Tetragonal CdMg2SeTe2 from first principles

This crystal was derived from CdHg2SeTe2 (I-4m2; itself made from HgTe by substitution) by replacing Hg by Mg.

How was it computed?
r2SCAN: meta-GGA DFT (our DFT code), gave the structure
HSE06: hybrid DFT (our DFT code), relaxed for itself
PBEsol: plane-wave DFT (VASP), relaxed for itself

Computing times, on virtual CPUs of a shared Intel Xeon server
Method | k-points | One run
r2SCAN (our DFT code) | 5×5×5 | 83 s on 1 CPU
PBEsol (VASP) | 5×5×5 | not given
LAK (VASP) | 5×5×5 | not given
TASK (VASP) | 5×5×5 | not given
HSEsol (VASP) | 3×3×3 | not given
HSE06 (our DFT code) | 4×4×4 | 1.7 min on 2 CPUs
One run is the wall time to compute the 6-atom cell from scratch, at fixed geometry with those k-points, plus any analysis of its bands, orbitals and charges, which differs between methods. Semilocal runs correct the energies, forces and stresses of HSE06 (our DFT code) for a coarse k-mesh, and a single run's time leaves them out.

Spin-orbit coupling is left out of the properties listed below, though the crystal holds Te. The HSE06 k-mesh is coarse, which can put its gap about 0.1 eV off.

What does the calculation predict?
Property | r2SCAN | HSE06 | PBEsol
Band gap (eV) | 2.02 | 2.31 | 1.41
Formation energy (eV/atom) | −1.010 | −0.998 | −0.786
Volume per atom (Å³) | 31.58 | 31.62 | 31.07
Bulk modulus (GPa) | n/a | n/a | 41
Harmonic-mean electron mass (m_e) | 0.169 | 0.163 | 0.132
Harmonic-mean hole mass (m_e) | 0.41 | 0.39 | 0.33

In r2SCAN the gap is direct; the valence edge is mainly Te p; the conduction edge is mainly Mg s and Cd s. TASK in the program VASP disagrees on the band gap, giving 3.06 eV.

What is known of its stability?
At 0 K, r2SCAN finds no imaginary vibration at the zone centre.

Where are the atoms?
data_CdMg2SeTe2
_symmetry_space_group_name_H-M 'I-4m2'
_symmetry_Int_Tables_number 119
_cell_length_a 4.498
_cell_length_b 4.498
_cell_length_c 18.731
_cell_angle_alpha 90
_cell_angle_beta 90
_cell_angle_gamma 90
loop_
_atom_site_label
_atom_site_fract_x
_atom_site_fract_y
_atom_site_fract_z
Se1 0 0.5 0.25
Cd1 0 0 0
Te1 0.5 0 0.091
Mg1 0 0 0.3221

Mg has 2 Se at 2.62 and 2 Te at 2.78 Å; Cd has 4 Te at 2.82 Å.